Relaxed structures: MgZr4Rh5

Films of MgZr4Rh5 were cut with (110) or (101) faces. Each has the bulk's composition, and bare surfaces. Indices refer to the conventional cell of the ordered crystal (P4/mmm). On the cubic axes of the simpler crystal in which Mg and Zr aren't told apart, (110) is of the type {110} and (101) is of the type {510}. The in-plane lattice was held at the bulk's, and all atoms relaxed.

MgZr4Rh5 (P4/mmm), relaxed in PBEsol:
{"group": "P4/mmm", "cell": {"a": 3.233, "c": 16.09}, "sites": [["Mg", "1a", 0, 0, 0], ["Rh", "1d", 0.5, 0.5, 0.5], ["Rh", "2h", 0.5, 0.5, 0.0991], ["Rh", "2h", 0.5, 0.5, 0.2939], ["Zr", "2g", 0, 0, 0.1922], ["Zr", "2g", 0, 0, 0.3985]]}

MgZr4Rh5 (P4/mmm), relaxed in r2SCAN+rVV10:
{"group": "P4/mmm", "cell": {"a": 3.247, "c": 16.143}, "sites": [["Mg", "1a", 0, 0, 0], ["Rh", "1d", 0.5, 0.5, 0.5], ["Rh", "2h", 0.5, 0.5, 0.0983], ["Rh", "2h", 0.5, 0.5, 0.2937], ["Zr", "2g", 0, 0, 0.1918], ["Zr", "2g", 0, 0, 0.3984]]}

The (110) surface of MgZr4Rh5 (P4/mmm), 9.2 Å film, relaxed in r2SCAN:
40
Lattice="16.1898 0 0 0 4.6081 0 0 0 19.8711" pbc="T T F"
Zr 3.127 2.304 6.407
Zr 6.44 2.304 6.374
Zr 9.75 2.304 6.374
Zr 13.063 2.304 6.407
Mg 0 2.304 6.46
Rh 1.662 0 6.69
Rh 4.839 0 6.681
Rh 8.095 0 6.701
Rh 11.351 0 6.681
Rh 14.527 0 6.69
Rh 4.849 2.304 8.708
Rh 8.095 2.304 8.738
Rh 11.341 2.304 8.708
Mg 0 0 8.833
Zr 3.11 0 8.766
Zr 6.437 0 8.761
Zr 9.752 0 8.761
Zr 13.08 0 8.766
Rh 1.671 2.304 8.755
Rh 14.519 2.304 8.755
Mg 0 2.304 11.038
Rh 1.671 0 11.116
Rh 8.095 0 11.133
Rh 14.519 0 11.116
Zr 3.11 2.304 11.105
Zr 6.437 2.304 11.11
Zr 9.752 2.304 11.11
Zr 13.08 2.304 11.105
Rh 4.849 0 11.163
Rh 11.341 0 11.163
Rh 1.662 2.304 13.181
Rh 4.839 2.304 13.19
Rh 8.095 2.304 13.17
Rh 11.351 2.304 13.19
Rh 14.527 2.304 13.181
Mg 0 0 13.411
Zr 3.127 0 13.464
Zr 6.44 0 13.497
Zr 9.75 0 13.497
Zr 13.063 0 13.464

The (110) surface of MgZr4Rh5 (P4/mmm), 9.2 Å film, relaxed in PBEsol:
40
Lattice="16.0932 0 0 0 4.5714 0 0 0 19.8711" pbc="T T F"
Mg 0 2.286 6.442
Zr 3.111 2.286 6.435
Zr 6.404 2.286 6.41
Zr 9.689 2.286 6.41
Zr 12.982 2.286 6.435
Rh 1.655 0 6.706
Rh 4.81 0 6.705
Rh 8.047 0 6.724
Rh 11.284 0 6.705
Rh 14.438 0 6.706
Rh 4.814 2.286 8.71
Rh 8.047 2.286 8.736
Rh 11.279 2.286 8.71
Mg 0 0 8.841
Zr 3.095 0 8.78
Zr 6.399 0 8.779
Zr 9.694 0 8.779
Zr 12.998 0 8.78
Rh 1.662 2.286 8.753
Rh 14.431 2.286 8.753
Mg 0 2.286 11.03
Rh 1.662 0 11.118
Rh 8.047 0 11.135
Rh 14.431 0 11.118
Zr 3.095 2.286 11.091
Zr 6.399 2.286 11.092
Zr 9.694 2.286 11.092
Zr 12.998 2.286 11.091
Rh 4.814 0 11.161
Rh 11.279 0 11.161
Rh 8.047 2.286 13.147
Rh 1.655 2.286 13.166
Rh 4.81 2.286 13.166
Rh 11.284 2.286 13.166
Rh 14.438 2.286 13.166
Mg 0 0 13.43
Zr 3.111 0 13.436
Zr 12.982 0 13.436
Zr 6.404 0 13.462
Zr 9.689 0 13.462

The (110) surface of MgZr4Rh5 (P4/mmm), 9.2 Å film, relaxed in r2SCAN+rVV10:
40
Lattice="16.1409 0 0 0 4.5923 0 0 0 19.8711" pbc="T T F"
Mg 0 2.296 6.448
Zr 3.115 2.296 6.409
Zr 6.42 2.296 6.376
Zr 9.721 2.296 6.376
Zr 13.026 2.296 6.409
Rh 1.646 0 6.698
Rh 4.819 0 6.691
Rh 8.07 0 6.71
Rh 11.322 0 6.691
Rh 14.494 0 6.698
Rh 4.827 2.296 8.718
Rh 8.07 2.296 8.746
Rh 11.314 2.296 8.718
Mg 0 0 8.839
Zr 3.096 0 8.772
Zr 6.416 0 8.767
Zr 9.725 0 8.767
Zr 13.045 0 8.772
Rh 1.655 2.296 8.757
Rh 14.486 2.296 8.757
Mg 0 2.296 11.032
Rh 1.655 0 11.114
Rh 8.07 0 11.125
Rh 14.486 0 11.114
Zr 3.096 2.296 11.1
Zr 6.416 2.296 11.104
Zr 9.725 2.296 11.104
Zr 13.045 2.296 11.1
Rh 4.827 0 11.153
Rh 11.314 0 11.153
Rh 1.646 2.296 13.173
Rh 4.819 2.296 13.18
Rh 8.07 2.296 13.161
Rh 11.322 2.296 13.18
Rh 14.494 2.296 13.173
Mg 0 0 13.423
Zr 3.115 0 13.462
Zr 6.42 0 13.495
Zr 9.721 0 13.495
Zr 13.026 0 13.462

The (101) surface of MgZr4Rh5 (P4/mmm), 12.7 Å film, relaxed in r2SCAN:
40
Lattice="16.5145 0 0 0 3.2584 0 0 0 25.0672" pbc="T T F"
Zr 9.144 0 6.429
Rh 1.143 1.629 6.773
Zr 12.631 0 7.233
Rh 4.421 1.629 7.354
Mg 15.776 0 7.814
Rh 10.705 1.629 7.852
Rh 7.77 1.629 7.966
Zr 2.428 0 8.198
Zr 5.732 0 8.86
Rh 13.833 1.629 9.032
Zr 9.047 0 9.728
Rh 0.537 1.629 9.652
Rh 3.768 1.629 10.222
Zr 12.083 0 10.377
Mg 15.154 0 10.946
Rh 6.992 1.629 10.954
Zr 1.724 0 11.413
Rh 10.197 1.629 11.854
Zr 5.033 0 12.117
Rh 13.296 1.629 12.26
Rh 16.496 1.629 12.807
Zr 8.245 0 12.95
Rh 3.08 1.629 13.213
Zr 11.553 0 13.654
Mg 14.638 0 14.121
Rh 6.285 1.629 14.113
Zr 1.194 0 14.691
Rh 9.509 1.629 14.845
Zr 4.23 0 15.339
Rh 12.74 1.629 15.415
Rh 15.959 1.629 16.035
Zr 7.545 0 16.207
Zr 10.85 0 16.869
Rh 5.507 1.629 17.101
Rh 2.572 1.629 17.215
Mg 14.016 0 17.253
Rh 8.856 1.629 17.713
Zr 0.646 0 17.834
Rh 12.134 1.629 18.294
Zr 4.133 0 18.639

The (101) surface of MgZr4Rh5 (P4/mmm), 12.7 Å film, relaxed in PBEsol:
40
Lattice="16.4146 0 0 0 3.2325 0 0 0 25.0672" pbc="T T F"
Zr 9.124 0 6.522
Rh 1.176 1.616 6.796
Zr 12.556 0 7.277
Rh 4.403 1.616 7.388
Mg 15.684 0 7.789
Rh 7.705 1.616 7.979
Rh 10.649 1.616 7.984
Zr 2.426 0 8.239
Zr 5.694 0 8.91
Rh 13.746 1.616 9.04
Rh 0.527 1.616 9.651
Zr 8.966 0 9.776
Rh 3.729 1.616 10.239
Zr 11.988 0 10.391
Mg 15.057 0 10.942
Rh 6.911 1.616 10.947
Zr 1.704 0 11.42
Rh 10.158 1.616 11.862
Zr 4.997 0 12.138
Rh 13.227 1.616 12.268
Rh 16.384 1.616 12.799
Zr 8.2 0 12.929
Rh 3.039 1.616 13.205
Zr 11.493 0 13.647
Mg 14.555 0 14.125
Rh 6.286 1.616 14.12
Zr 1.209 0 14.676
Rh 9.468 1.616 14.829
Zr 4.231 0 15.291
Rh 12.67 1.616 15.416
Rh 15.865 1.616 16.027
Zr 7.503 0 16.157
Zr 10.771 0 16.828
Rh 2.548 1.616 17.083
Rh 5.492 1.616 17.088
Mg 13.928 0 17.278
Rh 8.794 1.616 17.679
Zr 0.641 0 17.79
Rh 12.021 1.616 18.271
Zr 4.073 0 18.546

The (101) surface of MgZr4Rh5 (P4/mmm), 12.7 Å film, relaxed in r2SCAN+rVV10:
40
Lattice="16.4643 0 0 0 3.2472 0 0 0 25.0672" pbc="T T F"
Zr 9.112 0 6.437
Rh 1.146 1.624 6.782
Zr 12.591 0 7.242
Rh 4.414 1.624 7.366
Mg 15.727 0 7.81
Rh 10.666 1.624 7.879
Rh 7.742 1.624 7.976
Zr 2.424 0 8.212
Zr 5.719 0 8.877
Rh 13.799 1.624 9.044
Zr 9.027 0 9.736
Rh 0.528 1.624 9.654
Rh 3.754 1.624 10.229
Zr 12.046 0 10.38
Mg 15.107 0 10.948
Rh 6.972 1.624 10.958
Zr 1.714 0 11.415
Rh 10.171 1.624 11.858
Zr 5.017 0 12.121
Rh 13.264 1.624 12.264
Rh 16.437 1.624 12.804
Zr 8.22 0 12.946
Rh 3.066 1.624 13.209
Zr 11.523 0 13.652
Mg 14.594 0 14.119
Rh 6.265 1.624 14.109
Zr 1.191 0 14.687
Rh 9.483 1.624 14.838
Zr 4.21 0 15.331
Rh 12.709 1.624 15.414
Rh 15.902 1.624 16.024
Zr 7.518 0 16.19
Zr 10.813 0 16.855
Rh 5.495 1.624 17.091
Rh 2.571 1.624 17.188
Mg 13.975 0 17.258
Rh 8.823 1.624 17.701
Zr 0.646 0 17.825
Rh 12.09 1.624 18.285
Zr 4.125 0 18.63
